WV2MoO10 (P-4)

The starting structure is that of VMoO5 (P4/n), with 1/2 of the Mo replaced by W in one ordered arrangement.

How was it computed?
GPAW relaxed the cell in PBE+D3(BJ), with GPAW's PBE PAW data sets, plane waves to 800 eV, Gaussian smearing of 0.02 eV, D3(BJ) dispersion. A copy was also relaxed with the machine-learned potential SevenNet-l3i5+D3(BJ).

Computing times, on virtual CPUs of a shared server
Method | k-points | One run
PBE+D3(BJ) (GPAW) | 4×4×5 | 5.4 min on 8 CPUs
SevenNet-l3i5+D3(BJ) | n/a | 1.3 s on 1 CPU
One run is the wall time to compute the 14-atom cell from scratch, at fixed geometry with those k-points, plus any analysis of its bands, orbitals and charges, which differs between methods.

Spin-orbit coupling is left out of the properties listed below, though the crystal holds W. The spins were started parallel, and another order may lie lower.

What does the calculation predict?
Property | PBE+D3(BJ) | SevenNet-l3i5+D3(BJ)
Band gap (eV) | 0.15 | n/a
Formation energy (eV/atom) | −2.131 | n/a
Spin moment per atom (μB) | 0.14 | n/a
Volume per atom (Å³) | 13.51 | 13.06
Bulk modulus (GPa) | n/a | 29

The PBE+D3(BJ) gap is so narrow that the bands may be crossed or inverted.

What is known of its stability?
At 0 K, SevenNet-l3i5+D3(BJ) finds no imaginary vibration in a supercell of 28 atoms.

Where are the atoms?
Tetragonal, P-4 (No. 81), with a = 6.588 Å, c = 4.358 Å
O 4h (0.048, 0.215, 0.738), 4h (0.453, 0.286, 0.265), 2g (0, 1/2, 0.210)
V 2g (1/2, 0, 0.158)
Mo 1d (1/2, 1/2, 1/2)
W 1b (0, 0, 1/2)

V has 5 O at 1.61 to 1.97 Å; Mo has 4 O at 1.77 Å; W has 4 O at 1.78 Å.